Tetragonal Tl4CuAg3S4 from first principles

Tl4CuAg3S4 was modelled from TlCuSe (P4/nmm) by replacing Se by S, then replacing 75% of the Cu by Ag in an ordered pattern.

How was it computed?
Our DFT code relaxed the cell in r2SCAN+rVV10, with our DFT code's soft PAW datasets, plane waves to 500 eV, Gaussian smearing of 0.02 eV. That geometry also served for the hybrid HSE06 (our DFT code). A copy was also relaxed with rVV10 (our DFT code).

Computing times, on virtual CPUs of a shared AMD EPYC server
Method | k-points | One run
r2SCAN+rVV10 (our DFT code) | 5×5×5 | 79 s on 1 CPU
rVV10 (our DFT code) | 5×5×5 | 40 s on 1 CPU
SCAN+rVV10 (VASP) | 5×5×5 | not given
HSE06 (our DFT code) | 3×3×3 | 55 s on 2 CPUs
One run is the wall time to compute the 12-atom cell from scratch, at fixed geometry with those k-points, plus any analysis of its bands, orbitals and charges, which differs between methods.

A machine-learned potential finds that this structure, once disturbed, distorts and gains at least 14 meV per atom. Spin-orbit coupling is left out of the properties listed below, though the crystal holds Tl. The formation energy's elemental references include the S8 molecule.

What does the calculation predict?
Method | Band gap (eV) | Formation energy (eV/atom) | Volume per atom (Å³) | Harmonic-mean electron mass (m_e)
r2SCAN+rVV10 | 0.61 | −0.308 | 22.46 | 0.180
HSE06 | 1.07 | n/a | n/a | n/a
rVV10 | 0.25 | −0.251 | 23.59 | n/a

In r2SCAN+rVV10 the gap is indirect; the valence edge is mainly S p and Cu d.

What is known of its stability?
At 0 K, r2SCAN+rVV10 finds no imaginary vibration at the zone centre, though rVV10 finds it unstable, with imaginary vibration at the zone centre (down to 36i cm⁻¹).

Where are the atoms?
The crystal is tetragonal (I-42m). Its primitive cell in extended XYZ format, in Å:
12
Lattice="-4.1064 4.1064 0 -4.1064 -4.1064 0 4.1064 0 7.9902" pbc="T T T"
Ag 0 0 0
Ag -4.106 0 0
Ag -2.053 -2.053 0
Cu -2.053 2.053 0
S 2.053 0.167 6.397
S -2.053 -0.167 6.397
S -4.274 -2.053 1.593
S -3.939 2.053 1.593
Tl -6.16 0.063 2.774
Tl -2.053 -0.063 2.774
Tl -0.063 2.053 5.216
Tl 0.063 -2.053 5.216